Relaxed structures: CaBiO2Cl

In CaBiO2Cl, every Bi atom was replaced by As or Sb. Each began in the structure of CaBiO2Cl, and the atoms and the lattice relaxed within its symmetry.

CaBiO2Cl (P21/m), relaxed in r2SCAN (our DFT code):
{"group": "P2_1/m", "cell": {"a": 6.432, "b": 4.106, "c": 7.759, "beta": 104.89}, "sites": [["Bi", "2e", 0.1768, 0.75, 0.9074], ["Ca", "2e", 0.1729, 0.75, 0.422], ["Cl", "2e", 0.4406, 0.25, 0.6814], ["O", "2e", 0.0096, 0.25, 0.3547], ["O", "2e", 0.0274, 0.25, 0.9019]]}

CaBiO2Cl (P21/m), relaxed in PBEsol+D3(BJ) (VASP):
{"group": "P2_1/m", "cell": {"a": 6.18, "b": 4.083, "c": 7.639, "beta": 105.24}, "sites": [["Bi", "2e", 0.189, 0.75, 0.911], ["Ca", "2e", 0.172, 0.75, 0.4198], ["Cl", "2e", 0.4385, 0.25, 0.6856], ["O", "2e", 0.0103, 0.25, 0.3554], ["O", "2e", 0.0322, 0.25, 0.9033]]}

CaBiO2Cl (P21/m), relaxed in r2SCAN+D3(BJ) (our DFT code):
{"group": "P2_1/m", "cell": {"a": 6.354, "b": 4.094, "c": 7.727, "beta": 105.1}, "sites": [["Bi", "2e", 0.1804, 0.75, 0.909], ["Ca", "2e", 0.1729, 0.75, 0.4217], ["Cl", "2e", 0.4401, 0.25, 0.6817], ["O", "2e", 0.0091, 0.25, 0.3542], ["O", "2e", 0.0289, 0.25, 0.9027]]}

CaBiO2Cl (P21/m), relaxed in LDA (CP2K):
{"group": "P2_1/m", "cell": {"a": 6.25, "b": 4.088, "c": 7.663, "beta": 105.36}, "sites": [["Bi", "2e", 0.1846, 0.75, 0.9087], ["Ca", "2e", 0.1737, 0.75, 0.421], ["Cl", "2e", 0.4384, 0.25, 0.684], ["O", "2e", 0.0109, 0.25, 0.3581], ["O", "2e", 0.0279, 0.25, 0.9002]]}

CaAsO2Cl (P21/m), unstable to distortion according to a learned potential, relaxed in PBEsol (our DFT code):
{"group": "P2_1/m", "cell": {"a": 6.401, "b": 3.993, "c": 7.084, "beta": 104.84}, "sites": [["As", "2e", 0.1426, 0.75, 0.9115], ["Ca", "2e", 0.1941, 0.75, 0.4306], ["Cl", "2e", 0.431, 0.25, 0.6859], ["O", "2e", 0.0155, 0.25, 0.3345], ["O", "2e", 0.0471, 0.25, 0.9259]]}

CaAsO2Cl (P21/m), unstable to distortion according to a learned potential, relaxed in PBEsol+D3(BJ) (VASP):
{"group": "P2_1/m", "cell": {"a": 6.251, "b": 3.967, "c": 7.041, "beta": 105.1}, "sites": [["As", "2e", 0.1496, 0.75, 0.9139], ["Ca", "2e", 0.1939, 0.75, 0.43], ["Cl", "2e", 0.4312, 0.25, 0.6913], ["O", "2e", 0.0145, 0.25, 0.3349], ["O", "2e", 0.0498, 0.25, 0.9263]]}

CaAsO2Cl (P21/m), unstable to distortion according to a learned potential, relaxed in LDA (CP2K):
{"group": "P2_1/m", "cell": {"a": 6.276, "b": 3.967, "c": 7.009, "beta": 105.0}, "sites": [["As", "2e", 0.1488, 0.75, 0.913], ["Ca", "2e", 0.1934, 0.75, 0.4279], ["Cl", "2e", 0.4295, 0.25, 0.69], ["O", "2e", 0.0145, 0.25, 0.336], ["O", "2e", 0.0479, 0.25, 0.9242]]}

CaSbO2Cl (P21/m), relaxed in PBEsol (our DFT code):
{"group": "P2_1/m", "cell": {"a": 6.354, "b": 4.018, "c": 7.559, "beta": 104.74}, "sites": [["Ca", "2e", 0.1823, 0.75, 0.4267], ["Cl", "2e", 0.4322, 0.25, 0.6755], ["O", "2e", 0.0087, 0.25, 0.3459], ["O", "2e", 0.0338, 0.25, 0.9106], ["Sb", "2e", 0.1695, 0.75, 0.9092]]}

CaSbO2Cl (P21/m), relaxed in PBEsol+D3(BJ) (VASP):
{"group": "P2_1/m", "cell": {"a": 6.172, "b": 3.997, "c": 7.496, "beta": 105.0}, "sites": [["Ca", "2e", 0.1814, 0.75, 0.4249], ["Cl", "2e", 0.4305, 0.25, 0.6778], ["O", "2e", 0.0074, 0.25, 0.3439], ["O", "2e", 0.0388, 0.25, 0.9132], ["Sb", "2e", 0.1785, 0.75, 0.9133]]}

CaSbO2Cl (P21/m), relaxed in r2SCAN+D3(BJ) (our DFT code):
{"group": "P2_1/m", "cell": {"a": 6.366, "b": 4.011, "c": 7.586, "beta": 104.95}, "sites": [["Ca", "2e", 0.183, 0.75, 0.4275], ["Cl", "2e", 0.4318, 0.25, 0.6725], ["O", "2e", 0.0069, 0.25, 0.3422], ["O", "2e", 0.035, 0.25, 0.9129], ["Sb", "2e", 0.1687, 0.75, 0.9112]]}

CaSbO2Cl (P21/m), relaxed in LDA (CP2K):
{"group": "P2_1/m", "cell": {"a": 6.25, "b": 4.009, "c": 7.525, "beta": 105.25}, "sites": [["Ca", "2e", 0.1815, 0.75, 0.4249], ["Cl", "2e", 0.4315, 0.25, 0.6761], ["O", "2e", 0.0075, 0.25, 0.3478], ["O", "2e", 0.0327, 0.25, 0.9086], ["Sb", "2e", 0.1753, 0.75, 0.9106]]}
